Crystal record: RbBrF2 (P63/mmc)

The starting structure is a calculated one from the Alexandria database (agm005708863).

The geometry is from HSE06 (our DFT code, 420 eV cutoff) under symmetry constraints. Single-point runs followed with MGGAC (VASP). Values from r2SCAN (our DFT code) and the machine-learned potential SevenNet-0 follow a separate relaxation.

Computing times, on virtual CPUs of a shared AMD EPYC server
Method | k-points | One run
HSE06 (our DFT code) | 6×6×2 | 32 s on 2 CPUs
r2SCAN (our DFT code) | 6×6×2 | 18 s on 1 CPU
MGGAC (VASP) | 6×6×2 | not given
revTPSS (VASP) | 6×6×2 | not given
HISS (our DFT code) | 5×5×2 | 58 s on 1 CPU
HSE06+BSE (VASP) | 8×8×3 | not given
SevenNet-0 | n/a | under 1 s on 1 CPU
One run is the wall time to compute the 8-atom cell from scratch, at fixed geometry with those k-points, plus any analysis of its bands, orbitals and charges, which differs between methods. Semilocal runs correct the energies, forces and stresses of HISS (our DFT code) for a coarse k-mesh, and a single run's time leaves them out. The time of a method with +BSE in its name includes its semilocal bands and screening, but not the run whose gap it borrows.

The formation energy's elemental references include the Br2 molecule. MGGAC is a meta-GGA whose exchange comes from a model hole and depends on the kinetic energy density alone.

Hexagonal, P63/mmc (No. 194), with a = 4.592 Å, c = 12.243 Å
F 4f (1/3, 2/3, 0.0899)
Br 2c (1/3, 2/3, 1/4)
Rb 2a (0, 0, 0)

Rb has 6 F at 2.87 Å.

Property | Method and value
Band gap (eV) | HSE06 gives 4.62, r2SCAN gives 3.40, MGGAC gives 4.12
Formation energy (eV/atom) | HSE06 gives −1.812, r2SCAN gives −1.918, SevenNet-0 gives −1.783
Volume per atom (Å³) | HSE06 gives 27.95, r2SCAN gives 27.02, SevenNet-0 gives 28.07
Harmonic-mean electron mass (m_e) | r2SCAN gives 1.144, MGGAC gives 1.134
Harmonic-mean hole mass (m_e) | r2SCAN gives 2.86, MGGAC gives 3.28
Highest TO phonon at Γ (cm⁻¹) | HSE06 gives 513, r2SCAN gives 503, SevenNet-0 gives 424

In HSE06 the gap is direct. LDA in our DFT code disagrees on the volume per atom, giving 24.47 Å³. Excitons were added by the Bethe-Salpeter equation (HSE06+BSE, in VASP), on PBEsol bands moved rigidly to the gap of HSE06. In tests, such excitons' binding energies lay up to 35% above those of published calculations. The ions are held still. In a polar crystal their screening weakens the real binding, at times severalfold if it is well under 1 eV. HSE06's gap is often 1 to 3 eV too narrow in a wide-gap crystal, and about 1 eV in a thin film, which puts the excitons too low by as much, and an index up to 15% too high. In HSE06+BSE, the lowest direct exciton's binding energy is 3.67 eV and the lowest bright exciton's energy is 3.27 eV. The binding energy counts from the smallest direct gap, and that exciton is dark or weak.

At 0 K, HSE06 finds a vibration that is very soft or unstable.